Computed properties of MgTiRhIn (F-43m)

This crystal was built from MgTiRhGa (F-43m) by replacing Ga by In.

r2SCAN: meta-GGA DFT (VASP), gave the structure
HSE06: hybrid DFT (VASP), at the r2SCAN geometry

Computing times, on virtual CPUs of a shared Intel Xeon server
Method | k-points | One run
r2SCAN (VASP) | 8×8×8 | not given
TM (VASP) | 8×8×8 | not given
LAK (VASP) | 8×8×8 | not given
HSE06 (VASP) | 4×4×4 | not given
TPSSh (VASP) | 4×4×4 | not given
PBEsol+DMFT (w2dynamics) | 16×16×16 | 6.6 min on 8 CPUs
One run is the wall time to compute the 4-atom cell from scratch, at fixed geometry with those k-points, plus any analysis of its bands, orbitals and charges, which differs between methods. DMFT's k-points and times are for primitive cells, which can have fewer atoms, and one run covers its bands and all the iterations of its loop.

A mobility here is the drift mobility that phonons alone allow, with no impurities, defects or alloy disorder; a Hall mobility can be 0.6 to 2 times that. It is from the Boltzmann equation at the r2SCAN geometry, with bands fitted to a separate HSE06 run and spin–orbit coupling added. The phonons and couplings are PBEsol's, as the program for them takes no meta-GGA. The phonons are adjusted to match the speeds of sound and zone-centre vibrations of r2SCAN (VASP), and PBEsol's permittivity is lowered by a rule tuned to measured ones. In tests with r2SCAN the mobility was 0.7 to 1.2 times the highest measured one for the purest crystals (Si, Ge, GaAs and InP). Across 33 crystals this ratio was typically 1.3, as it was with PBEsol, and between 0.8 and 5 in four cases out of five. A change of under about 10% can be numerical. For holes, two kinds of valley lie so close in energy that HSE06's usual error could change the mobility greatly.

Property | Method and value
Band gap (eV) | r2SCAN gives 0.63, HSE06 gives 0.82
Formation energy (eV/atom) | r2SCAN gives −0.458
Volume per atom (Å³) | r2SCAN gives 16.62
Electron mobility at 300 K (mean over directions), in cm²/(V s) | r2SCAN gives 48.0

In r2SCAN the gap is indirect; the valence edge is mainly Ti d and Rh d; the conduction edge is mainly Rh d and Ti d. Dynamical mean-field theory (PBEsol+DMFT in w2dynamics; U = 4.5 eV and J = 0.67 eV on Rh d; U = 3.7 eV and J = 0.57 eV on Ti d) describes the paramagnet at 600 K. Such results depend on U and J, and a gap is typically 0.6 eV off. The paramagnet is an insulator, whose states are 70% Ti and Rh d just below the gap and 86% just above. It has a gap of about 0.5 eV and no large unscreened d moment.

At 0 K, r2SCAN finds no imaginary vibration at the zone centre.

The crystal is cubic (F-43m). Its primitive cell in POSCAR format:
MgTiRhIn
1.0
0 3.2153 3.2153
3.2153 0 3.2153
3.2153 3.2153 0
Mg Ti In Rh
1 1 1 1
Direct
0 0 0
0.75 0.75 0.75
0.25 0.25 0.25
0.5 0.5 0.5